Computed properties of Sc4Ga5Si3 (Cm)

Sc4Ga5Si3 was derived from ScSi2 (Cmcm) by replacing 62.5% of the Si by Ga in an ordered pattern.

Our DFT code relaxed the cell in r2SCAN, with our DFT code's soft PAW datasets, plane waves to 500 eV, Gaussian smearing of 0.1 eV. A copy was also relaxed with the hybrid HSE06 (our DFT code) and PBEsol (our DFT code).

Computing times, on virtual CPUs of a shared AMD EPYC server
Method | k-points | One run
r2SCAN (our DFT code) | 6×6×4 | 1.7 min on 1 CPU
PBEsol (our DFT code) | 6×6×4 | 62 s on 1 CPU
MS-PBEl (VASP) | 6×6×4 | not given
r2SCAN+D3(BJ) (our DFT code) | 6×6×4 | 66 s on 1 CPU
HISS (our DFT code) | 6×6×4 | 90 s on 6 CPUs
HSE06 (our DFT code) | 6×6×4 | 91 s on 6 CPUs
One run is the wall time to compute the 12-atom cell from scratch, at fixed geometry with those k-points, plus any analysis of its bands, orbitals and charges, which differs between methods.

HSE06 tends to make a metal's bands too wide and its moments too large, so a GGA is often nearer to measurement. The density of states is a broadened average over interpolated bands, and can be 20% or more from the value at the Fermi level itself.

The crystal is monoclinic (Cm). Its primitive cell in fractional coordinates:
a, b, c = 5.53, 5.53, 7.226 Å; α, β, γ = 101.4°, 78.6°, 92.17°
Si 0.098 0.652 0.1085
Si 0.7435 0.0065 0.5154
Si 0.2477 0.5023 0.5167
Ga 0.5929 0.1571 0.1272
Ga 0.406 0.8423 0.8714
Ga 0.9077 0.344 0.8714
Ga 0.7492 0.494 0.4918
Ga 0.256 0.0008 0.4918
Sc 0.9222 0.8278 0.8088
Sc 0.4218 0.3282 0.8144
Sc 0.5785 0.6736 0.1911
Sc 0.0764 0.1715 0.1911

Property | Method and value
Formation energy (eV/atom) | r2SCAN gives −0.450, HSE06 gives −0.454, PBEsol gives −0.498
Volume per atom (Å³) | r2SCAN gives 17.69, HSE06 gives 17.72, PBEsol gives 17.16
Bulk modulus (GPa) | PBEsol gives 87
Density of states within 0.4 eV of E_F (states/eV per atom) | r2SCAN gives 0.51, HSE06 gives 0.41, PBEsol gives 0.56

It has no band gap in r2SCAN, and the states at the Fermi level are mainly Sc d and Ga p. It has none in HISS or HSE06 either.

At 0 K, r2SCAN finds no imaginary vibration at the zone centre.